Tl3Cu5O4 (C2)

This crystal was modelled from In3Cu5O4 (C2; itself made from Cu2O by substitution) by replacing In by Tl.

We optimised the atoms and lattice with plane-wave PBEsol in Quantum ESPRESSO, keeping the symmetry. We then ran the hybrid PBE0 (VASP) and LAK (VASP) on the result. For comparison we relaxed it with the machine-learned potential SevenNet-l3i5.

Computing times, on virtual CPUs of a shared server
Method | k-points | One run
PBEsol (Quantum ESPRESSO) | 7×7×4 | 3.9 min on 16 CPUs
LAK (VASP) | 7×7×4 | not given
PBE0 (VASP) | 4×4×2 | not given
SevenNet-l3i5 | n/a | under 1 s on 1 CPU
One run is the wall time to compute the 12-atom cell from scratch, at fixed geometry with those k-points, plus any analysis of its bands, orbitals and charges, which differs between methods.

Spin-orbit coupling is left out of the properties listed below, though the crystal holds Tl.

Monoclinic, C2 (No. 5), with a = 6.015 Å, b = 8.004 Å, c = 8.761 Å, β = 99.1°
O 4c (0.218, 0.681, 0.166), 4c (0.223, 0.298, 0.384)
Cu 4c (0.213, 0.494, 0.277), 2a (0, 0.666, 0), 2b (0, 0.309, 1/2), 2b (0, 0.808, 1/2)
Tl 2a (0, 0.297, 0), 4c (0.197, 0.989, 0.255)

At 0 K, SevenNet-l3i5 finds a vibration that is very soft or unstable.

Property | Method and value
Band gap (eV) | PBEsol gives 0.82, PBE0 gives 2.00, LAK gives 1.08
Formation energy (eV/atom) | PBEsol gives −0.437, SevenNet-l3i5 gives −0.481
Volume per atom (Å³) | PBEsol gives 17.35, SevenNet-l3i5 gives 18.34

In PBEsol the gap is indirect; the valence edge is mainly Cu d and O p; the conduction edge is mainly Tl p, Cu d and O p.